Orthorhombic TiNbAl4 from first principles

This crystal was derived from TiTaAl4 (F222; itself made from TiSi2 by substitution) by replacing Ta by Nb.

Structure relaxed by PBE in the program VASP. Relaxed separately: the machine-learned potential PET-OMat-S.

Computing times, on virtual CPUs of a shared server
Method | k-points | One run
PBE (VASP) | 9×9×9 | 2.9 min on 6 CPUs
PET-OMat-S | n/a | under 1 s on 1 CPU
One run is the wall time to compute the 6-atom cell from scratch, at fixed geometry with those k-points, plus any analysis of its bands, orbitals and charges, which differs between methods.

A machine-learned potential finds that this structure, once disturbed, distorts and gains at least 58 meV per atom. The density of states is a broadened average over interpolated bands, and can be 20% or more from the value at the Fermi level itself. Bulk TiNbAl4 was computed with parallel spins. At its relaxed geometry under PBE, one antiparallel start ends within 15 meV per magnetic atom, so the true order is left open.

data_TiNbAl4
_symmetry_space_group_name_H-M 'F222'
_symmetry_Int_Tables_number 22
_cell_length_a 5.178
_cell_length_b 8.344
_cell_length_c 9.313
_cell_angle_alpha 90
_cell_angle_beta 90
_cell_angle_gamma 90
loop_
_atom_site_label
_atom_site_fract_x
_atom_site_fract_y
_atom_site_fract_z
Al1 0 0.1684 0
Al2 0.25 0.0854 0.25
Ti1 0 0 0.5
Nb1 0.25 0.25 0.75

Property | PBE | PET-OMat-S
Formation energy (eV/atom) | −0.169 | −0.194
Spin moment per atom (μB) | 0.08 | n/a
Volume per atom (Å³) | 16.77 | 16.69
Density of states at E_F (states/eV per atom) | 1.04 | n/a

It has no band gap in PBE, and the states at the Fermi level are mainly Ti d and Nb d.

At 0 K, PET-OMat-S finds it unstable, with imaginary vibration at the zone centre (down to 61i cm⁻¹).